Crystal record: Mn2PdIn (F-43m)

This crystal was modelled from Mn2CoIn (F-43m) by replacing Co by Pd.

Method
Structure relaxed by PBEsol in the program VASP. Also run on that structure: MS-PBEl (VASP). Relaxed separately: the machine-learned potential SevenNet-l3i5.

Computing times, on virtual CPUs of a shared AMD EPYC server
Method | k-points | One run
PBEsol (VASP) | 11×11×11 | not given
MS-PBEl (VASP) | 11×11×11 | not given
SevenNet-l3i5 | n/a | under 1 s on 1 CPU
PBEsol+DMFT (w2dynamics) | 16×16×16 | 16 min on 8 CPUs
One run is the wall time to compute the 4-atom cell from scratch, at fixed geometry with those k-points, plus any analysis of its bands, orbitals and charges, which differs between methods. DMFT's k-points and times are for primitive cells, which can have fewer atoms, and one run covers its bands and all the iterations of its loop.

A machine-learned potential finds that this structure, once disturbed, distorts and gains at least 9 meV per atom. The formation energy's elemental references include antiferromagnetic fcc Mn. MS-PBEl is a meta-GGA “made simple”, meant for molecules on metals. Bulk Mn2PdIn was computed with one antiparallel order, which can lower its symmetry. At its relaxed geometry under PBEsol, the parallel order ends about 205 meV per magnetic atom higher, and no other order was tried.

Structure
The crystal is cubic (F-43m). Its primitive cell in POSCAR format:
Mn2PdIn
1.0
-2.2087 -2.2087 3.1236
0 -4.4174 0
2.2087 -2.2087 3.1236
Mn Pd In
2 1 1
Direct
0 0 0
0.75 0.75 0.75
0.5 0.5 0.5
0.25 0.25 0.25

Stability
At 0 K, SevenNet-l3i5 finds no imaginary vibration in a supercell of 32 atoms.

Properties
Formation energy (eV/atom): PBEsol gives −0.029, SevenNet-l3i5 gives −0.025
Spin moment per atom (μB): PBEsol gives 0.11, MS-PBEl gives 0.07
Volume per atom (Å³): PBEsol gives 15.24, SevenNet-l3i5 gives 16.43
Bulk modulus (GPa): SevenNet-l3i5 gives 109

It has no band gap in PBEsol, and the states at the Fermi level are mainly Mn d. Dynamical mean-field theory (PBEsol+DMFT in w2dynamics; U = 6 eV and J = 0.76 eV on Mn d; U = 5.1 eV and J = 0.7 eV on Pd d) describes the paramagnet at 600 K. Such results depend on U and J. The paramagnet is a bad metal, in which d electrons of Mn scatter too strongly to form quasiparticles, so it has no mass enhancement. It has unscreened d moments of up to 3.8 μB.

Experiment
The measured lattice constant a is 6.399 Å at 295 K (Ahmed et al., 2025), while PBEsol gives 6.247 Å. The measured volume per atom is 16.38 Å³ at 295 K (Ahmed et al., 2025), while PBEsol gives 15.24 Å³. The measured saturation moment per atom is 0.115 μB at 2 K (Ahmed et al., 2025; it includes the orbital moment), while PBEsol gives 0.11 μB.